Crystal record: K2OsRuO6 (R-3m)

K2OsRuO6 was modelled from LiRuO3 (R3c) by replacing Li by K, then making a 2 + 2 superlattice of Ru and Fe (111) planes (on the ordered crystal's own axes), then replacing Fe by Os.

Method
Structure relaxed by r2SCAN in the program VASP. Also run on that structure: GAM (VASP). Relaxed separately: PBEsol (VASP) and the machine-learned potential PET-OMat-S.

Computing times, on virtual CPUs of a shared Intel Xeon server
Method | k-points | One run
r2SCAN (VASP) | 7×7×7 | 36 min on 16 CPUs
PBEsol (VASP) | 7×7×7 | 3.4 min on 16 CPUs
GAM (VASP) | 7×7×7 | 13 min on 8 CPUs
PET-OMat-S | n/a | under 1 s on 1 CPU
One run is the wall time to compute the 20-atom cell from scratch, at fixed geometry with those k-points, plus any analysis of its bands, orbitals and charges, which differs between methods.

r2SCAN tends to overstate a metal's moments. r2SCAN often misses the gap of magnetic compounds like this one. GAM is a nonseparable gradient functional of the Minnesota family, made for molecules, including those with transition metals. The density of states is a broadened average over interpolated bands, and can be 20% or more from the value at the Fermi level itself. Bulk K2OsRuO6 was computed with parallel spins. At its relaxed geometry under PBEsol, one antiparallel start ends within 15 meV per magnetic atom, so the true order is left open. That test may not hold for r2SCAN, which finds much larger moments.

Structure
data_K2OsRuO6
_symmetry_space_group_name_H-M 'R-3m'
_symmetry_Int_Tables_number 166
_cell_length_a 5.517
_cell_length_b 5.517
_cell_length_c 27.015
_cell_angle_alpha 90
_cell_angle_beta 90
_cell_angle_gamma 120
loop_
_atom_site_label
_atom_site_fract_x
_atom_site_fract_y
_atom_site_fract_z
K1 0 0 0.2492
K2 0 0 0.5
K3 0 0 0
O1 0.1676 0.3353 0.0827
O2 0 0.5 0.5
O3 0 0.5 0
Os1 0 0 0.3766
Ru1 0 0 0.1249

Properties
Spin moment per atom (μB): PBEsol gives 0.05, GAM gives 0.00
Volume per atom (Å³): PET-OMat-S gives 12.12
Bulk modulus (GPa): PET-OMat-S gives 154
Density of states within 0.4 eV of E_F (states/eV per atom): PBEsol gives 0.63, GAM gives 0.71

Stability
At 0 K, PET-OMat-S finds no imaginary vibration in a supercell of 80 atoms.